Relaxed structures from a DFT study of In on Si's site in Si2CN4 (Aea2)

They can include metastable forms and reference structures, such as a clean host or a free molecule. Learned potentials proposed many of the starting structures, and made any amorphous part.

A periodic cell (C24InN96Si47, charge -3), relaxed in r2SCAN:
168
Lattice="0 -13.9259 0 0 0 -14.5487 10.9346 -6.963 -7.2743" pbc="T T T"
N 10.834 -8.276 -21.474
N 10.137 -16.586 -21.027
Si 7.669 -18.058 -19.406
Si 10.345 -16.614 -19.4
Si 8.764 -9.764 -19.428
C 8.177 -6.963 -19.174
N 8.392 -8.149 -19.121
N 7.922 -5.787 -19.14
C 10.907 -13.9 -18.889
N 10.621 -15.055 -18.702
N 7.539 -10.735 -18.661
N 10.26 -10.15 -18.657
N 8.862 -17.134 -18.601
Si 8.697 -16.754 -16.954
Si 7.693 -11.102 -16.99
Si 4.918 -9.816 -16.977
Si 10.415 -9.747 -16.996
Si 5.977 -4.155 -16.972
C 10.923 -20.841 -16.773
C 5.449 -6.982 -16.759
N 8.243 -15.137 -16.66
C 8.174 -13.934 -16.727
N 8.098 -12.728 -16.73
N 5.305 -8.177 -16.742
N 10.774 -8.115 -16.74
N 5.596 -5.784 -16.722
N 7.485 -17.736 -16.203
N 10.217 -17.086 -16.207
N 6.178 -10.756 -16.242
N 3.419 -10.192 -16.249
N 8.905 -10.124 -16.233
N 4.759 -3.188 -16.219
Si 6.005 -11.091 -14.559
Si 3.203 -9.884 -14.55
Si 8.749 -9.777 -14.555
Si 7.641 -18.062 -14.53
Si 4.906 -16.726 -14.547
Si 10.38 -16.74 -14.543
Si 2.234 -4.211 -14.528
In 0.074 -12.026 -14.408
N 2.899 -8.196 -14.374
N 5.328 -15.111 -14.3
N 10.742 -15.101 -14.283
N 2.013 -13.994 -14.324
C 5.468 -13.914 -14.326
C 10.918 -13.911 -14.328
N 5.659 -12.724 -14.294
N 8.376 -8.149 -14.287
C 2.81 -7.001 -14.344
C 8.197 -6.956 -14.299
N 2.76 -5.787 -14.259
C 1.026 -0.731 -14.277
N 8.019 -5.766 -14.249
N 6.125 -17.703 -13.795
N 8.863 -17.095 -13.798
N 2.115 -10.845 -13.777
N 7.536 -10.747 -13.814
N 4.816 -10.1 -13.836
N 10.261 -10.13 -13.799
N 0.689 -3.957 -13.807
N 3.398 -3.144 -13.786
Si 2.167 -11.085 -12.156
Si 4.919 -9.774 -12.155
Si 8.733 -16.743 -12.113
Si 7.676 -11.092 -12.134
Si 10.423 -9.79 -12.113
Si 0.556 -4.17 -12.113
Si 5.987 -4.13 -12.118
Si 3.263 -2.735 -12.113
N 8.343 -15.109 -11.868
C 8.194 -13.915 -11.89
N 8.044 -12.718 -11.858
N 5.321 -8.146 -11.866
C 5.464 -6.951 -11.889
N 10.825 -8.176 -11.845
N 5.613 -5.754 -11.848
N 2.979 -15.059 -11.709
C 2.726 -13.87 -11.743
N 0.267 -5.77 -11.708
N 2.5 -12.693 -11.61
N 7.504 -17.703 -11.375
N 10.238 -17.105 -11.399
N 6.159 -10.732 -11.394
N 0.662 -10.644 -11.389
N 3.428 -10.123 -11.373
N 8.897 -10.133 -11.381
N 2.056 -3.729 -11.373
N 4.781 -3.159 -11.375
Si 7.681 -18.064 -9.693
Si 10.474 -16.895 -9.666
Si 4.939 -16.724 -9.705
Si 6.003 -11.083 -9.717
Si 0.511 -11.043 -9.742
Si 3.271 -9.761 -9.718
Si 8.771 -9.792 -9.691
Si 2.213 -4.109 -9.71
C 5.464 -13.903 -9.471
N 0.13 -12.683 -9.456
C 8.215 -6.973 -9.477
C 2.753 -6.931 -9.461
N 7.951 -5.798 -9.493
N 10.869 -15.237 -9.441
N 5.276 -15.091 -9.448
N 5.653 -12.712 -9.43
N 8.449 -8.156 -9.431
N 2.936 -8.121 -9.42
N 2.578 -5.737 -9.432
N 6.159 -17.679 -8.95
N 2.027 -10.697 -8.963
N 7.512 -10.725 -8.964
N 10.251 -10.249 -8.951
N 4.787 -10.126 -8.962
N 0.7 -3.742 -8.954
N 8.909 -17.144 -8.947
N 3.429 -3.156 -8.943
N 7.888 -15.1 -7.394
Si 8.707 -16.625 -7.286
Si 2.188 -11.072 -7.298
Si 7.68 -11.105 -7.288
Si 4.951 -9.765 -7.293
Si 10.449 -9.84 -7.265
Si 0.537 -4.126 -7.289
Si 6.013 -4.111 -7.273
Si 3.265 -2.799 -7.273
C 7.973 -13.913 -7.217
C 2.722 -13.904 -7.064
N 2.572 -12.708 -7.06
C 5.474 -6.941 -7.059
N 2.871 -15.101 -7.012
N 8.04 -12.72 -7.001
N 5.332 -8.139 -7.023
N 0.158 -5.754 -7.04
N 5.606 -5.744 -7.038
N 3.435 -10.128 -6.563
N 7.507 -17.673 -6.52
N 0.679 -10.728 -6.537
N 6.161 -10.735 -6.537
N 8.899 -10.162 -6.539
N 2.046 -3.773 -6.532
N 4.773 -3.161 -6.527
Si 6.031 -11.106 -4.863
Si 3.291 -9.81 -4.879
Si 2.2 -4.172 -4.863
Si 4.925 -16.753 -4.846
Si 0.541 -11.094 -4.847
N 0.16 -12.745 -4.69
C 2.752 -6.991 -4.653
N 5.251 -15.112 -4.594
C 0.026 -13.939 -4.648
C 5.471 -13.927 -4.621
N 5.697 -12.745 -4.603
N 2.938 -8.178 -4.61
N 2.569 -5.8 -4.646
N 2.087 -10.772 -4.178
N 6.145 -17.697 -4.092
N 4.804 -10.158 -4.118
N 0.688 -3.83 -4.103
N 3.427 -3.244 -4.106
N 2.848 -12.768 -2.469
Si 2.208 -11.185 -2.474
C 2.829 -13.965 -2.372
Si 0.538 -4.241 -2.421
Si 3.236 -2.858 -2.432
N 2.845 -15.173 -2.316
C 0.068 -7.081 -2.202
N 0.206 -5.875 -2.201
N 0.68 -11.012 -1.87
N 2.051 -3.853 -1.668

A periodic cell (C24InN96Si47, charge -2, atomic moments summing to 0.6 μB), relaxed in r2SCAN:
168
Lattice="0 -13.9259 0 0 0 -14.5487 10.9346 -6.963 -7.2743" pbc="T T T"
N 10.168 -17.056 -21.029
C 10.927 -7.405 -20.675
Si 7.638 -18.133 -19.4
Si 10.372 -16.795 -19.402
Si 8.745 -9.837 -19.41
C 8.119 -7.038 -19.168
N 8.334 -8.225 -19.135
N 7.847 -5.865 -19.135
N 10.618 -15.146 -19.007
C 10.902 -13.98 -19.027
N 10.259 -10.195 -18.66
N 8.87 -17.227 -18.611
N 7.531 -10.807 -18.649
Si 8.714 -16.806 -16.97
Si 7.684 -11.147 -16.972
Si 4.937 -9.814 -16.957
Si 10.408 -9.777 -16.998
Si 5.972 -4.166 -16.965
N 10.755 -8.143 -16.767
N 8.3 -15.176 -16.721
C 8.182 -13.976 -16.737
N 8.057 -12.775 -16.691
N 5.31 -8.183 -16.682
C 5.442 -6.986 -16.723
N 5.573 -5.787 -16.704
N 7.488 -17.756 -16.208
N 10.235 -17.12 -16.217
N 6.176 -10.775 -16.222
N 3.436 -10.204 -16.232
N 8.902 -10.165 -16.231
N 4.762 -3.189 -16.215
Si 10.384 -16.742 -14.555
Si 8.744 -9.786 -14.559
Si 7.639 -18.076 -14.532
Si 4.896 -16.748 -14.542
In 0.292 -11.874 -14.533
Si 6.013 -11.104 -14.538
Si 3.216 -9.93 -14.53
Si 2.219 -4.266 -14.541
N 5.24 -15.112 -14.281
N 10.717 -15.098 -14.309
C 5.444 -13.923 -14.3
C 10.907 -13.908 -14.328
N 5.657 -12.737 -14.261
N 2.787 -8.283 -14.281
N 8.361 -8.157 -14.325
C 2.742 -7.081 -14.328
C 8.176 -6.967 -14.304
N 2.715 -5.867 -14.319
N 7.986 -5.779 -14.222
N 0.006 -1.365 -14.233
N 6.131 -17.693 -13.789
N 8.866 -17.106 -13.811
N 2.189 -10.995 -13.751
N 7.539 -10.754 -13.797
N 4.818 -10.108 -13.82
N 10.255 -10.122 -13.794
N 0.681 -4.007 -13.799
N 3.39 -3.216 -13.794
N 0.012 -13.376 -12.718
Si 8.717 -16.73 -12.135
Si 2.239 -11.146 -12.094
Si 7.685 -11.083 -12.114
Si 4.937 -9.755 -12.145
Si 10.415 -9.758 -12.113
Si 0.548 -4.237 -12.102
Si 5.973 -4.114 -12.112
Si 3.236 -2.793 -12.131
N 2.872 -15.099 -11.877
N 8.295 -15.104 -11.918
C 8.177 -13.906 -11.895
N 5.333 -8.126 -11.886
N 10.805 -8.138 -11.857
C 5.454 -6.928 -11.889
N 8.051 -12.707 -11.818
N 5.576 -5.729 -11.828
C 2.768 -13.9 -11.747
N 0.245 -5.839 -11.685
N 2.702 -12.712 -11.543
N 7.497 -17.694 -11.379
N 10.233 -17.056 -11.415
N 0.72 -10.713 -11.354
N 6.168 -10.713 -11.382
N 3.442 -10.095 -11.366
N 8.901 -10.115 -11.364
N 2.05 -3.785 -11.364
N 4.761 -3.135 -11.374
Si 7.648 -18.068 -9.701
Si 10.417 -16.807 -9.698
Si 4.923 -16.704 -9.701
Si 0.547 -11.095 -9.704
Si 6.01 -11.071 -9.71
Si 8.764 -9.781 -9.673
Si 3.28 -9.749 -9.703
Si 2.209 -4.117 -9.688
C 10.897 -13.968 -9.472
C 0.009 -13.912 -9.484
C 5.453 -13.884 -9.47
C 8.172 -6.973 -9.461
N 7.914 -5.797 -9.474
N 5.275 -15.075 -9.44
N 10.696 -15.15 -9.417
N 0.195 -12.725 -9.378
N 5.636 -12.695 -9.436
N 8.398 -8.157 -9.405
N 2.919 -8.118 -9.414
C 2.763 -6.924 -9.433
N 2.617 -5.727 -9.38
N 6.135 -17.671 -8.951
N 8.885 -17.162 -8.951
N 7.524 -10.744 -8.953
N 4.803 -10.1 -8.954
N 2.055 -10.702 -8.943
N 10.262 -10.19 -8.934
N 0.692 -3.761 -8.946
N 3.41 -3.125 -8.942
Si 8.724 -16.78 -7.263
Si 2.21 -11.058 -7.274
Si 7.674 -11.144 -7.282
Si 4.969 -9.761 -7.279
Si 0.533 -4.126 -7.275
Si 5.964 -4.123 -7.28
Si 3.252 -2.778 -7.264
Si 10.451 -9.878 -7.241
N 8.155 -15.174 -7.136
C 8.091 -13.975 -7.105
C 5.439 -6.941 -7.056
N 5.493 -5.738 -7.07
N 2.858 -15.085 -6.982
C 2.727 -13.885 -7.027
N 8.004 -12.771 -7.022
N 2.597 -12.688 -7.01
N 5.374 -8.145 -6.984
N 0.157 -5.753 -7.017
N 7.476 -17.763 -6.525
N 6.164 -10.752 -6.528
N 0.692 -10.707 -6.533
N 8.904 -10.221 -6.523
N 3.446 -10.093 -6.548
N 2.044 -3.765 -6.524
N 4.765 -3.139 -6.514
Si 6.011 -11.114 -4.853
Si 3.302 -9.773 -4.867
Si 4.923 -16.746 -4.829
Si 0.537 -11.066 -4.849
Si 2.195 -4.139 -4.85
C 0.005 -13.9 -4.634
C 5.444 -13.929 -4.6
N 0.137 -12.704 -4.644
N 5.604 -12.736 -4.608
N 2.937 -8.147 -4.577
C 2.749 -6.958 -4.622
N 2.562 -5.768 -4.611
N 5.277 -15.121 -4.53
N 2.098 -10.763 -4.181
N 6.13 -17.72 -4.088
N 4.809 -10.135 -4.102
N 0.685 -3.786 -4.098
N 3.409 -3.188 -4.088
Si 2.205 -11.13 -2.486
Si 0.53 -4.191 -2.424
Si 3.234 -2.845 -2.403
N 2.665 -12.767 -2.312
C 2.74 -13.964 -2.24
N 0.146 -5.809 -2.201
N 2.834 -15.166 -2.123
N 0.698 -10.826 -1.881
N 2.05 -3.864 -1.668

A periodic cell (C12InN48Si23, charge -3), relaxed in r2SCAN:
84
Lattice="10.9346 0 0 5.4673 -6.963 -7.2743 5.4673 6.963 -7.2743" pbc="T T T"
C 16.396 0.062 -14.4
C 11.014 -0.626 -13.189
N 11.032 0.054 -12.216
N 13.91 -1.096 -11.969
N 19.16 -1.21 -11.881
C 19.065 -0.005 -11.936
N 18.884 1.185 -11.927
C 13.756 0.092 -11.814
N 13.682 1.28 -11.597
Si 7.673 -4.147 -9.785
Si 13.168 -4.056 -9.743
Si 10.391 -2.76 -9.729
Si 15.932 -2.826 -9.746
Si 16.946 2.835 -9.74
Si 11.506 2.854 -9.746
Si 8.736 4.128 -9.714
Si 14.253 4.217 -9.725
N 16.227 -1.162 -9.493
C 16.393 0.025 -9.511
C 10.933 0.054 -9.464
N 16.548 1.225 -9.47
N 10.651 -1.118 -9.418
N 11.2 1.229 -9.362
N 17.116 -3.816 -9.193
N 11.655 -3.689 -8.993
N 8.909 -3.215 -8.993
N 14.392 -3.135 -8.991
N 7.535 3.129 -8.973
N 13.011 3.267 -8.985
N 10.264 3.797 -8.98
N 15.759 3.82 -8.979
In 5.555 -5.013 -7.327
Si 11.499 -4.061 -7.317
Si 8.686 -2.934 -7.289
Si 14.221 -2.692 -7.306
N 13.494 -1.127 -7.313
Si 7.689 2.757 -7.297
Si 13.165 2.893 -7.313
Si 10.401 4.184 -7.318
Si 15.955 4.176 -7.297
C 13.524 0.071 -7.192
N 11.124 -5.711 -7.111
N 8.285 -1.265 -7.07
C 8.211 -0.066 -7.087
N 10.733 5.834 -7.096
N 8.15 1.148 -7.046
N 13.536 1.271 -7.023
N 5.527 5.723 -7.032
N 13.011 -3.732 -6.566
N 10.295 -3.095 -6.576
N 6.158 3.052 -6.562
N 11.646 3.263 -6.569
N 8.885 3.793 -6.579
N 14.401 3.835 -6.586
N 7.648 -3.97 -6.529
N 15.663 -2.794 -6.515
Si 7.708 -4.128 -4.888
Si 13.161 -4.12 -4.899
Si 10.42 -2.768 -4.894
Si 4.939 -2.743 -4.884
Si 6.022 2.838 -4.866
Si 11.493 2.885 -4.887
Si 8.754 4.231 -4.913
Si 14.227 4.173 -4.915
C 10.947 0.058 -4.688
N 11.038 1.259 -4.705
N 10.847 -1.144 -4.624
N 5.68 1.228 -4.496
C 5.471 0.038 -4.44
N 5.261 -1.141 -4.301
N 13.064 3.127 -4.224
N 10.266 3.872 -4.187
N 6.182 -3.729 -4.132
N 11.641 -3.744 -4.139
N 3.439 -3.207 -4.095
N 8.912 -3.077 -4.123
N 7.537 3.266 -4.147
N 4.806 3.839 -4.141
N 2.663 1.171 -2.31
N 7.99 1.251 -2.264
C 2.747 -0.026 -2.25
C 8.228 0.071 -2.227
N 2.843 -1.229 -2.146
N 8.436 -1.114 -2.149

A periodic cell (C24InN96Si47, charge -3), relaxed in r2SCAN:
168
Lattice="0 -13.9259 0 0 0 -14.5487 10.9346 -6.963 -7.2743" pbc="T T T"
N 10.165 -16.789 -21.036
Si 7.669 -18.098 -19.407
Si 10.381 -16.716 -19.407
Si 8.722 -9.794 -19.403
C 8.104 -7.015 -19.162
N 7.927 -5.824 -19.152
N 8.186 -8.221 -19.104
C 10.918 -13.94 -18.948
N 10.705 -15.119 -18.821
N 7.532 -10.819 -18.655
N 8.875 -17.17 -18.611
N 10.237 -10.147 -18.644
Si 8.721 -16.799 -16.963
Si 7.68 -11.153 -16.977
Si 4.932 -9.824 -16.96
Si 10.392 -9.752 -16.978
Si 5.983 -4.177 -16.972
N 8.304 -15.179 -16.651
C 8.186 -13.98 -16.711
N 8.06 -12.78 -16.704
N 5.319 -8.194 -16.692
C 5.458 -6.999 -16.73
N 5.596 -5.8 -16.708
N 10.694 -8.137 -16.613
N 7.494 -17.761 -16.21
N 10.238 -17.135 -16.217
N 6.169 -10.791 -16.228
N 3.434 -10.201 -16.236
N 8.888 -10.173 -16.222
N 4.768 -3.209 -16.219
Si 10.392 -16.759 -14.555
In 0.078 -12.056 -14.57
Si 8.731 -9.798 -14.553
Si 7.647 -18.086 -14.536
Si 4.904 -16.766 -14.547
Si 6.002 -11.116 -14.542
Si 3.204 -9.932 -14.531
Si 2.197 -4.244 -14.533
N 5.282 -15.138 -14.295
N 10.74 -15.114 -14.308
C 5.457 -13.944 -14.313
C 10.917 -13.923 -14.335
N 5.65 -12.754 -14.276
N 2.852 -8.257 -14.314
N 8.336 -8.175 -14.281
C 2.743 -7.062 -14.331
C 8.18 -6.98 -14.295
N 2.659 -5.849 -14.292
N 0.009 -1.281 -14.254
N 8.018 -5.787 -14.243
N 6.134 -17.717 -13.792
N 8.868 -17.108 -13.812
N 2.158 -10.964 -13.779
N 7.53 -10.773 -13.797
N 4.82 -10.115 -13.825
N 10.245 -10.139 -13.791
N 0.665 -3.955 -13.799
N 3.395 -3.217 -13.796
C 0.046 -0.679 -13.129
Si 8.722 -16.735 -12.134
N 0.074 -13.956 -12.137
Si 2.207 -11.139 -12.141
Si 7.675 -11.09 -12.112
Si 4.921 -9.776 -12.148
Si 10.409 -9.766 -12.114
Si 0.521 -4.183 -12.106
Si 5.981 -4.136 -12.112
Si 3.249 -2.781 -12.134
N 2.994 -15.072 -11.894
N 8.308 -15.107 -11.908
C 8.183 -13.91 -11.896
N 5.339 -8.152 -11.875
N 10.791 -8.143 -11.874
C 5.47 -6.956 -11.892
C 2.807 -13.882 -11.773
N 8.053 -12.713 -11.83
N 5.606 -5.758 -11.847
N 0.196 -5.785 -11.705
N 2.714 -12.694 -11.581
N 7.497 -17.693 -11.379
N 10.235 -17.056 -11.419
N 0.686 -10.739 -11.379
N 6.157 -10.729 -11.38
N 3.42 -10.094 -11.376
N 8.894 -10.119 -11.366
N 2.031 -3.743 -11.37
N 4.762 -3.173 -11.37
Si 7.662 -18.049 -9.696
Si 10.429 -16.801 -9.693
Si 4.918 -16.72 -9.702
Si 0.544 -11.114 -9.721
Si 6.014 -11.082 -9.706
Si 3.274 -9.758 -9.714
Si 8.758 -9.765 -9.677
Si 2.193 -4.114 -9.703
N 10.702 -15.128 -9.464
C 5.458 -13.898 -9.472
C 10.885 -13.945 -9.481
C 8.169 -6.958 -9.476
C 2.758 -6.931 -9.451
N 7.92 -5.781 -9.496
N 5.239 -15.084 -9.449
C -0.001 -13.915 -9.417
N 5.677 -12.715 -9.431
N 2.95 -8.119 -9.401
N 8.375 -8.145 -9.426
N 2.575 -5.738 -9.432
N 0.231 -12.735 -9.325
N 8.887 -17.129 -8.956
N 4.793 -10.124 -8.959
N 6.141 -17.668 -8.949
N 2.048 -10.701 -8.949
N 7.524 -10.73 -8.949
N 10.26 -10.148 -8.937
N 0.684 -3.756 -8.946
N 3.408 -3.155 -8.94
Si 8.721 -16.685 -7.274
N 7.987 -15.122 -7.289
Si 2.206 -11.071 -7.282
Si 7.688 -11.108 -7.273
Si 4.958 -9.763 -7.288
Si 0.526 -4.133 -7.278
Si 5.995 -4.111 -7.274
Si 3.254 -2.796 -7.265
C 8.026 -13.928 -7.161
Si 10.453 -9.794 -7.245
C 5.463 -6.938 -7.065
N 2.87 -15.097 -6.997
C 2.735 -13.898 -7.042
N 2.605 -12.701 -7.024
N 8.04 -12.728 -6.987
N 5.335 -8.136 -7.026
N 0.159 -5.765 -7.031
N 5.579 -5.739 -7.048
N 3.442 -10.107 -6.55
N 7.496 -17.703 -6.52
N 0.693 -10.726 -6.527
N 6.165 -10.735 -6.531
N 8.901 -10.164 -6.519
N 2.037 -3.772 -6.519
N 4.763 -3.159 -6.514
Si 6.011 -11.115 -4.859
Si 3.297 -9.788 -4.867
Si 4.929 -16.755 -4.831
Si 0.542 -11.07 -4.835
Si 2.193 -4.143 -4.843
N 5.296 -15.128 -4.553
C 0.001 -13.905 -4.635
C 5.447 -13.934 -4.618
N 0.141 -12.711 -4.633
N 5.59 -12.738 -4.625
N 2.923 -8.156 -4.593
C 2.744 -6.965 -4.625
N 2.566 -5.772 -4.606
N 2.106 -10.782 -4.178
N 6.142 -17.729 -4.094
N 4.811 -10.134 -4.108
N 0.684 -3.784 -4.091
N 3.411 -3.189 -4.088
Si 2.186 -11.123 -2.465
Si 0.519 -4.169 -2.409
Si 3.24 -2.845 -2.401
N 2.655 -12.766 -2.304
C 2.745 -13.96 -2.23
N 0.117 -5.782 -2.182
N 2.862 -15.162 -2.124
N 0.692 -10.812 -1.876
N 2.047 -3.852 -1.666

A periodic cell (C12InN48Si23, charge -1), relaxed in HSE06:
84
Lattice="10.9346 0 0 5.4673 -6.963 -7.2743 5.4673 6.963 -7.2743" pbc="T T T"
C 16.358 0.06 -14.368
C 10.76 -0.253 -14.007
N 13.823 -1.115 -11.961
N 19.38 -1.173 -11.943
C 19.115 -0.004 -11.921
C 13.674 0.066 -11.807
N 18.823 1.155 -11.844
N 13.52 1.241 -11.601
Si 7.71 -4.198 -9.786
Si 13.177 -4.094 -9.702
Si 15.928 -2.864 -9.739
Si 10.403 -2.798 -9.719
Si 16.935 2.757 -9.732
Si 11.473 2.863 -9.731
Si 8.69 4.096 -9.679
Si 14.25 4.19 -9.682
N 10.681 -1.138 -9.506
C 16.461 -0.067 -9.492
C 10.913 0.039 -9.51
N 16.529 1.13 -9.522
N 11.137 1.218 -9.466
N 16.392 -1.261 -9.411
N 17.079 -3.979 -9.205
N 11.664 -3.708 -8.96
N 8.906 -3.229 -8.967
N 12.977 3.26 -8.971
N 15.733 3.702 -8.956
N 10.232 3.789 -8.96
N 14.413 -3.166 -8.943
N 7.508 3.079 -8.944
Si 11.492 -4.088 -7.286
Si 8.75 -2.893 -7.271
Si 14.168 -2.707 -7.278
Si 7.709 2.728 -7.271
Si 13.144 2.882 -7.302
Si 15.954 4.035 -7.29
Si 10.386 4.189 -7.301
In 5.838 -4.423 -7.219
N 13.508 -1.138 -7.238
C 13.513 0.057 -7.152
N 11.068 -5.717 -7.067
C 8.233 -0.072 -7.058
N 10.706 5.837 -7.079
N 8.265 -1.269 -7.048
N 8.205 1.131 -7.018
N 13.491 1.251 -7.029
N 5.607 5.581 -7.046
N 11.642 3.276 -6.554
N 8.877 3.79 -6.554
N 14.408 3.792 -6.567
N 7.713 -3.943 -6.467
N 13.009 -3.776 -6.537
N 10.314 -3.083 -6.542
N 15.629 -2.844 -6.458
N 6.174 2.994 -6.527
N 5.016 -6.103 -6.379
Si 13.132 -4.155 -4.863
Si 10.435 -2.754 -4.854
Si 11.482 2.884 -4.884
Si 8.741 4.212 -4.889
Si 14.252 4.153 -4.9
Si 7.722 -4.106 -4.802
Si 4.883 -2.726 -4.8
Si 6.05 2.795 -4.828
C 10.954 0.06 -4.656
N 11.057 1.253 -4.697
N 10.848 -1.133 -4.57
C 5.452 0.026 -4.401
N 5.773 1.179 -4.445
N 5.135 -1.123 -4.279
N 13.035 3.182 -4.183
N 10.262 3.871 -4.164
N 11.624 -3.762 -4.113
N 6.166 -3.699 -4.123
N 3.408 -3.243 -4.059
N 8.923 -3.085 -4.086
N 7.55 3.243 -4.102
N 4.814 3.776 -4.122
N 2.708 1.135 -2.315
C 2.735 -0.063 -2.247
C 8.283 0.047 -2.16
N 8.056 1.224 -2.193
N 2.762 -1.259 -2.134
N 8.516 -1.129 -2.076

A periodic cell (C12InN48Si23, charge -2, net moment 1 μB), relaxed in HSE06:
84
Lattice="10.9346 0 0 5.4673 -6.963 -7.2743 5.4673 6.963 -7.2743" pbc="T T T"
C 16.349 0.056 -14.391
C 10.948 -0.373 -13.464
N 10.909 0.621 -12.807
N 13.789 -1.112 -11.976
N 19.32 -1.192 -11.885
C 19.07 -0.019 -11.932
N 18.766 1.14 -11.926
C 13.705 0.077 -11.812
N 13.642 1.257 -11.594
Si 7.68 -4.156 -9.789
Si 13.174 -4.072 -9.724
Si 10.398 -2.791 -9.737
Si 15.92 -2.806 -9.74
Si 16.928 2.838 -9.734
Si 11.494 2.861 -9.73
Si 8.717 4.107 -9.711
Si 14.239 4.21 -9.7
N 16.265 -1.157 -9.463
N 10.69 -1.132 -9.53
C 10.927 0.045 -9.518
C 16.386 0.03 -9.505
N 16.495 1.227 -9.495
N 11.155 1.221 -9.432
N 17.11 -3.818 -9.192
N 11.658 -3.699 -8.983
N 8.915 -3.23 -8.985
N 14.387 -3.122 -8.98
N 7.515 3.123 -8.96
N 12.999 3.249 -8.968
N 10.247 3.795 -8.969
N 15.746 3.816 -8.963
In 5.763 -4.8 -7.28
Si 11.474 -4.081 -7.314
Si 8.696 -2.925 -7.286
Si 14.213 -2.761 -7.288
Si 7.695 2.738 -7.291
Si 13.148 2.871 -7.3
Si 15.948 4.112 -7.275
Si 10.385 4.182 -7.306
N 13.644 -1.151 -7.152
N 11.061 -5.722 -7.127
N 8.255 -1.272 -7.084
C 8.211 -0.076 -7.096
C 13.579 0.043 -7.114
N 8.179 1.131 -7.062
N 10.697 5.833 -7.068
N 13.494 1.239 -7.03
N 5.565 5.639 -6.976
N 12.987 -3.772 -6.558
N 10.284 -3.099 -6.564
N 6.158 3.002 -6.552
N 11.637 3.264 -6.558
N 8.874 3.785 -6.564
N 14.395 3.802 -6.572
N 7.656 -3.964 -6.496
N 15.659 -3.028 -6.5
Si 13.127 -4.152 -4.886
Si 4.916 -2.807 -4.866
Si 10.418 -2.749 -4.883
Si 6.039 2.783 -4.851
Si 11.471 2.899 -4.878
Si 8.731 4.222 -4.902
Si 14.243 4.15 -4.905
Si 7.722 -4.123 -4.84
C 10.92 0.08 -4.675
N 11.021 1.275 -4.667
N 10.811 -1.114 -4.643
N 5.143 -1.152 -4.465
C 5.454 0.002 -4.494
N 5.761 1.165 -4.452
N 13.04 3.157 -4.209
N 10.257 3.906 -4.177
N 6.2 -3.694 -4.104
N 11.633 -3.718 -4.125
N 3.434 -3.278 -4.081
N 8.92 -3.084 -4.101
N 7.543 3.234 -4.129
N 4.813 3.778 -4.141
C 2.722 -0.037 -2.277
N 2.622 1.155 -2.302
N 2.826 -1.235 -2.214
C 8.237 0.066 -2.19
N 8.059 1.252 -2.188
N 8.401 -1.121 -2.144

A periodic cell (C12InN48Si23, charge -3), relaxed in HSE06:
84
Lattice="10.9346 0 0 5.4673 -6.963 -7.2743 5.4673 6.963 -7.2743" pbc="T T T"
N 12.876 -0.032 -14.294
C 16.354 0.073 -14.348
N 19.323 -1.178 -11.878
C 19.091 -0.003 -11.934
N 18.826 1.164 -11.923
N 13.894 -1.095 -11.714
C 13.646 0.086 -11.735
N 13.42 1.259 -11.618
Si 7.659 -4.196 -9.752
Si 13.141 -4.081 -9.684
Si 15.931 -2.924 -9.662
Si 10.355 -2.793 -9.705
Si 16.896 2.764 -9.699
Si 11.413 2.892 -9.719
Si 8.656 4.121 -9.689
Si 14.198 4.174 -9.677
N 10.655 -1.125 -9.528
C 16.45 -0.08 -9.467
C 10.86 0.057 -9.516
N 16.55 1.123 -9.478
N 11.053 1.242 -9.456
N 16.359 -1.27 -9.415
N 17.066 -4.011 -9.143
N 8.868 -3.213 -8.955
N 11.623 -3.692 -8.946
N 14.372 -3.167 -8.93
N 7.469 3.13 -8.918
N 12.919 3.263 -8.947
N 15.68 3.704 -8.936
N 10.179 3.813 -8.922
N 13.354 -1.129 -7.369
Si 11.449 -4.06 -7.271
Si 8.653 -2.889 -7.258
Si 14.154 -2.666 -7.27
Si 13.086 2.876 -7.279
Si 15.887 4.11 -7.26
Si 10.346 4.211 -7.262
C 13.406 0.056 -7.208
Si 7.671 2.789 -7.238
N 11.068 -5.706 -7.062
In 5.531 -4.991 -7.13
N 8.328 -1.195 -7.108
C 8.239 -0.007 -7.061
N 8.179 1.199 -6.972
N 13.439 1.246 -7.016
N 10.739 5.844 -7.044
C 6.435 6.271 -6.986
N 5.322 5.678 -6.928
N 7.554 -3.828 -6.475
N 12.959 -3.721 -6.522
N 10.245 -3.097 -6.527
N 15.583 -2.627 -6.461
N 6.131 3.043 -6.516
N 11.581 3.261 -6.523
N 14.342 3.787 -6.55
N 8.835 3.854 -6.499
Si 7.622 -4.082 -4.855
Si 13.108 -4.136 -4.867
Si 14.212 4.155 -4.886
Si 10.374 -2.789 -4.838
Si 4.851 -2.686 -4.835
Si 6.013 2.812 -4.822
Si 11.452 2.872 -4.841
Si 8.725 4.248 -4.814
N 11.064 1.219 -4.688
N 10.779 -1.159 -4.556
C 10.922 0.032 -4.64
N 5.744 1.186 -4.481
C 5.428 0.035 -4.357
N 5.131 -1.11 -4.167
N 13.001 3.193 -4.168
N 11.591 -3.778 -4.094
N 6.108 -3.665 -4.095
N 3.394 -3.264 -4.053
N 8.869 -3.122 -4.071
N 7.507 3.259 -4.084
N 4.772 3.774 -4.105
N 10.231 3.829 -4.109
N 2.783 1.157 -2.461
C 2.744 -0.035 -2.354
N 2.721 -1.236 -2.282
C 8.213 0.042 -2.174
N 7.974 1.218 -2.202
N 8.436 -1.136 -2.119
